Relaxed structures from a DFT study of B on Zn's site in ZnInGaO4 (R3m); ordered model

They can include metastable forms, forms that only their symmetry keeps from distorting, and reference structures, such as a clean host or a free molecule. Many lattices were held, and may come from another functional.

A supercell with the defect (1 B, 9 Ga, 9 In, 36 O and 8 Zn atoms, charge +1), relaxed in r2SCAN:
63
Lattice="-4.9757 -8.6182 0 -9.9514 0 0 3.3171 -3.8303 -8.603" pbc="T T T"
Zn -8.361 -12.424 -8.591
Zn -9.968 -9.639 -8.591
Zn -3.299 -9.632 -8.588
Zn -5.02 -6.655 -8.589
O -1.661 -10.982 -8.18
O -5.368 -4.562 -8.18
O 2.038 -4.565 -8.169
O -4.994 -10.526 -8.055
O -6.641 -7.675 -8.055
O -3.323 -7.66 -8.065
O 0.012 -7.645 -8.077
O -1.643 -4.778 -8.078
O -8.276 -10.519 -8.045
O -10.019 -9.601 -6.23
O -3.272 -9.601 -6.213
O -8.285 -6.648 -6.184
O -4.977 -6.649 -6.212
O -3.375 -3.873 -6.231
O 0.051 -3.849 -6.186
Ga -8.307 -10.539 -6.096
Ga -4.97 -10.528 -6.085
O -6.633 -9.574 -6.066
Ga -9.96 -7.656 -6.114
Ga -6.629 -7.656 -6.084
Ga -3.326 -7.664 -6.087
O -1.677 -6.711 -6.061
Ga -8.242 -4.757 -6.057
Ga -1.661 -4.793 -6.115
Ga -11.617 -10.584 -6.04
Ga -5.025 -4.766 -6.04
O -6.631 -3.827 -5.864
O -9.923 -7.685 -4.163
O -1.667 -4.746 -4.164
O -3.346 -1.929 -4.162
O -6.59 -7.657 -4.103
O -3.397 -7.704 -4.103
O -8.323 -4.803 -4.098
O -4.943 -4.829 -4.091
O -6.656 -1.863 -4.09
O 0.024 -1.875 -4.103
In -11.616 -6.704 -3.107
In -6.635 -3.828 -3.073
In -9.958 -9.572 -3.026
In -6.643 -9.578 -3.048
In -8.293 -6.704 -3.029
In -9.955 -3.826 -3.03
In -3.32 -3.833 -3.027
In -13.274 -9.569 -2.936
In -4.975 -6.707 -2.935
O -11.609 -8.588 -1.963
O -8.275 -8.629 -1.984
O -9.978 -5.758 -2.014
O -3.293 -5.755 -1.963
O -6.636 -5.741 -1.957
O -8.292 -2.873 -1.958
O -4.978 -2.872 -2.001
O -1.661 -2.848 -1.984
O -4.982 -8.619 -1.635
B -4.976 -8.616 -0.081
Zn -8.214 -8.599 -0.004
Zn -9.955 -5.744 -0.044
Zn -4.984 -2.872 -0.038
Zn -11.558 -2.809 -0.005

A supercell with the defect (1 B, 25 Ga, 25 In, 100 O and 24 Zn atoms, charge +1), relaxed in r2SCAN:
175
Lattice="-8.2929 -4.7879 8.603 0 9.5758 8.603 -8.2929 4.7879 -8.603" pbc="T T T"
Ga -9.901 3.859 -6.031
Ga -6.684 3.859 -6.031
Ga -8.293 6.646 -6.031
O -8.292 4.788 -5.871
O -9.979 3.814 -4.084
O -6.606 3.814 -4.084
O -8.293 6.735 -4.084
In -13.267 1.916 -3.057
In -3.318 1.916 -3.057
In -8.292 10.532 -3.057
In -9.952 1.914 -3.008
In -6.633 1.914 -3.008
In -11.611 4.787 -3.008
In -8.293 4.788 -3.046
In -4.974 4.787 -3.008
In -9.951 7.662 -3.008
In -6.634 7.662 -3.008
O -11.63 2.861 -1.971
O -8.293 2.873 -1.969
O -4.955 2.861 -1.971
O -9.951 5.745 -1.969
O -6.634 5.745 -1.969
O -8.292 8.642 -1.971
Zn -13.358 0.01 0.006
Zn -3.227 0.01 0.006
Zn -14.963 2.791 0.007
Zn -1.622 2.791 0.007
Zn -11.614 2.87 -0.001
Zn -8.292 2.868 0.007
Zn -4.97 2.87 -0.001
Zn -9.956 5.748 0.007
Zn -6.629 5.748 0.007
Zn -8.292 8.624 -0.001
Zn -9.898 11.564 0.007
Zn -6.687 11.564 0.007
O -13.273 1.913 0.555
O -9.958 1.904 0.552
O -6.627 1.904 0.552
O -3.312 1.913 0.556
O -11.623 4.788 0.552
O -8.292 4.788 0.556
O -4.962 4.788 0.552
O -9.957 7.672 0.552
O -6.628 7.672 0.552
O -8.292 10.539 0.556
O -13.331 -0.035 2.41
O -3.254 -0.035 2.41
O -14.989 2.836 2.41
O -1.596 2.836 2.41
O -9.95 11.564 2.41
O -6.635 11.564 2.41
Ga -11.625 -0.969 2.517
Ga -8.292 -0.964 2.533
Ga -4.96 -0.969 2.517
O -9.964 -0.015 2.498
O -6.621 -0.015 2.498
Ga -13.286 1.905 2.516
Ga -9.956 1.909 2.52
Ga -6.629 1.909 2.52
Ga -3.299 1.905 2.516
O -11.625 2.864 2.506
O -8.292 2.866 2.501
O -4.96 2.864 2.506
Ga -14.945 4.78 2.518
Ga -11.618 4.787 2.52
Ga -8.292 4.788 2.522
Ga -4.967 4.787 2.52
Ga -1.64 4.78 2.518
O -13.288 5.742 2.498
O -9.957 5.749 2.501
O -6.628 5.749 2.501
O -3.297 5.742 2.498
Ga -13.274 7.664 2.533
Ga -9.954 7.669 2.52
Ga -6.631 7.669 2.52
Ga -3.311 7.664 2.533
O -11.616 8.637 2.498
O -8.292 8.636 2.506
O -4.969 8.637 2.498
Ga -11.612 10.553 2.517
Ga -8.292 10.554 2.516
Ga -4.973 10.553 2.518
O -8.292 -0.964 4.49
O -11.629 -0.944 4.472
O -4.956 -0.944 4.471
O -13.296 1.899 4.455
O -9.955 1.912 4.471
O -6.63 1.912 4.471
O -3.289 1.899 4.455
O -14.925 4.765 4.472
O -11.615 4.786 4.471
O -8.292 4.788 4.471
O -4.97 4.786 4.471
O -1.66 4.765 4.472
O -13.274 7.664 4.49
O -9.952 7.666 4.471
O -6.633 7.666 4.471
O -3.311 7.664 4.49
O -11.588 10.544 4.472
O -4.997 10.544 4.472
O -8.292 10.566 4.455
In -11.613 2.871 5.539
In -8.292 2.875 5.545
In -4.972 2.871 5.539
In -9.949 5.745 5.545
In -6.636 5.745 5.545
In -8.292 8.622 5.539
In -8.292 -2.868 5.637
In -9.952 0.003 5.55
In -6.633 0.003 5.55
In -13.266 5.743 5.55
In -3.319 5.743 5.55
In -14.923 8.616 5.637
In -11.606 8.618 5.55
In -4.978 8.618 5.55
In -1.662 8.616 5.637
O -9.953 -1.91 6.638
O -6.632 -1.91 6.638
O -11.605 0.965 6.62
O -8.292 0.963 6.608
O -4.98 0.965 6.62
O -13.259 3.831 6.62
O -9.952 3.83 6.609
O -6.633 3.83 6.609
O -3.326 3.831 6.62
O -14.924 6.699 6.638
O -11.605 6.701 6.608
O -8.292 6.705 6.609
O -4.98 6.701 6.608
O -1.661 6.699 6.638
O -13.263 9.576 6.638
O -9.947 9.568 6.62
O -6.638 9.568 6.62
O -3.322 9.576 6.638
Zn -11.585 0.952 8.602
Zn -8.293 0.968 8.575
Zn -5 0.952 8.602
Zn -9.946 3.834 8.583
Zn -6.639 3.834 8.583
Zn -13.261 3.855 8.602
Zn -3.324 3.855 8.602
Zn -11.601 6.698 8.575
Zn -8.292 6.697 8.583
Zn -4.984 6.698 8.576
Zn -9.968 9.558 8.602
Zn -6.617 9.558 8.602
O -8.293 -3.322 9.032
O -15.316 8.844 9.032
O -1.269 8.843 9.032
O -9.917 -0.046 9.151
O -6.668 -0.046 9.151
O -11.602 2.877 9.163
O -8.293 2.872 9.17
O -4.983 2.877 9.163
O -9.952 5.746 9.17
O -6.633 5.746 9.17
O -13.291 5.798 9.151
O -3.294 5.798 9.151
O -11.667 8.612 9.151
O -8.292 8.609 9.163
O -4.918 8.612 9.151
O -9.944 3.835 11.139
O -6.641 3.835 11.139
O -8.292 6.695 11.139
O -8.292 0.983 11.157
Ga -8.292 2.89 11.153
Ga -9.936 5.737 11.153
Ga -6.649 5.737 11.153
O -11.588 6.691 11.157
O -4.997 6.691 11.157
O -8.292 2.927 13.156
O -9.904 5.719 13.156
O -6.681 5.719 13.156
O -8.292 4.788 15.588
B -8.292 4.788 17.124

A supercell with the defect (1 B, 9 Ga, 9 In, 36 O and 8 Zn atoms, charge +1), relaxed in HSE06:
63
Lattice="-4.9688 -8.6062 0 -9.9376 0 0 3.3125 -3.825 -8.6122" pbc="T T T"
Zn -8.354 -12.406 -8.598
Zn -9.953 -9.636 -8.598
Zn -3.288 -9.632 -8.591
Zn -5.018 -6.637 -8.591
O -1.655 -10.97 -8.199
O -5.359 -4.553 -8.199
O 2.042 -4.558 -8.184
O -3.319 -7.653 -8.056
O 0.019 -7.64 -8.064
O -1.638 -4.768 -8.064
O -8.263 -10.507 -8.031
O -4.983 -10.513 -8.041
O -6.629 -7.664 -8.041
O -10.007 -9.593 -6.211
O -3.26 -9.593 -6.195
O -8.27 -6.634 -6.168
O -4.968 -6.635 -6.195
O -3.373 -3.871 -6.212
O 0.058 -3.846 -6.169
Ga -8.294 -10.526 -6.087
Ga -4.96 -10.515 -6.077
O -6.621 -9.561 -6.056
Ga -3.318 -7.654 -6.083
Ga -9.945 -7.648 -6.108
Ga -6.617 -7.646 -6.077
O -1.672 -6.704 -6.058
Ga -1.657 -4.789 -6.108
Ga -11.598 -10.57 -6.011
Ga -8.227 -4.751 -6.04
Ga -5.014 -4.76 -6.011
O -6.618 -3.822 -5.885
O -9.908 -7.674 -4.157
O -1.662 -4.744 -4.158
O -3.338 -1.928 -4.153
O -3.387 -7.693 -4.096
O -6.577 -7.649 -4.094
O -8.299 -4.792 -4.085
O -4.944 -4.816 -4.072
O -6.642 -1.875 -4.071
O 0.025 -1.872 -4.094
In -11.596 -6.696 -3.102
In -9.94 -9.56 -3.024
In -6.631 -9.566 -3.042
In -8.279 -6.696 -3.031
In -9.937 -3.822 -3.031
In -6.623 -3.825 -3.042
In -3.311 -3.829 -3.024
In -13.254 -9.556 -2.933
In -4.965 -6.701 -2.933
O -11.589 -8.578 -1.971
O -8.262 -8.617 -1.99
O -9.958 -5.75 -2.017
O -6.624 -5.739 -1.959
O -3.285 -5.747 -1.971
O -8.282 -2.868 -1.959
O -4.963 -2.866 -1.996
O -1.655 -2.848 -1.99
O -4.971 -8.608 -1.641
B -4.964 -8.603 -0.083
Zn -8.193 -8.586 -0.002
Zn -9.938 -5.737 -0.037
Zn -4.971 -2.869 -0.024
Zn -11.533 -2.801 -0.002

A supercell with the defect (1 B, 9 Ga, 9 In, 36 O and 8 Zn atoms, charge +1), relaxed in PBEsol:
63
Lattice="-4.9748 -8.6167 0 -9.9497 0 0 3.3166 -3.8296 -8.5971" pbc="T T T"
Zn -8.357 -12.423 -8.573
Zn -4.889 -12.429 -8.588
Zn -9.964 -9.64 -8.573
Zn -3.294 -9.633 -8.571
Zn -5.016 -6.651 -8.571
Zn -8.236 -6.635 -8.588
O -1.658 -10.981 -8.165
O -5.364 -4.561 -8.165
O 2.041 -4.565 -8.156
O -3.318 -7.659 -8.051
O 0.015 -7.644 -8.063
O -1.638 -4.779 -8.063
O -8.27 -10.517 -8.029
O -4.99 -10.524 -8.041
O -6.636 -7.675 -8.041
O -10.016 -9.602 -6.223
O -3.267 -9.602 -6.204
O -8.281 -6.646 -6.177
O -4.973 -6.647 -6.204
O -3.373 -3.875 -6.224
O 0.055 -3.851 -6.178
Ga -8.303 -10.539 -6.08
Ga -4.966 -10.527 -6.07
Ga -9.957 -7.656 -6.099
Ga -6.624 -7.656 -6.07
Ga -3.322 -7.663 -6.074
Ga -1.658 -4.796 -6.1
Ga -11.612 -10.584 -6.026
O -6.628 -9.573 -6.048
O -1.673 -6.712 -6.041
Ga -8.238 -4.758 -6.043
Ga -5.021 -4.766 -6.025
O -6.628 -3.828 -5.841
O -9.917 -7.686 -4.148
O -6.587 -7.655 -4.088
O -3.393 -7.704 -4.088
O -8.321 -4.805 -4.082
O -4.939 -4.83 -4.075
O -1.664 -4.745 -4.148
O -6.652 -1.863 -4.075
O -3.343 -1.931 -4.147
O 0.028 -1.877 -4.088
In -11.612 -6.704 -3.095
In -6.631 -3.829 -3.063
In -9.953 -9.572 -3.011
In -6.638 -9.578 -3.036
In -8.289 -6.704 -3.013
In -9.95 -3.827 -3.013
In -3.316 -3.834 -3.011
In -13.269 -9.569 -2.921
In -4.971 -6.708 -2.921
O -8.27 -8.63 -1.969
O -9.974 -5.759 -2
O -4.975 -2.873 -1.988
O -1.658 -2.847 -1.97
O -11.604 -8.587 -1.949
O -3.289 -5.756 -1.949
O -6.631 -5.74 -1.945
O -8.287 -2.873 -1.945
O -4.977 -8.618 -1.624
B -4.972 -8.615 -0.073
Zn -9.95 -5.744 -0.033
Zn -4.98 -2.873 -0.027
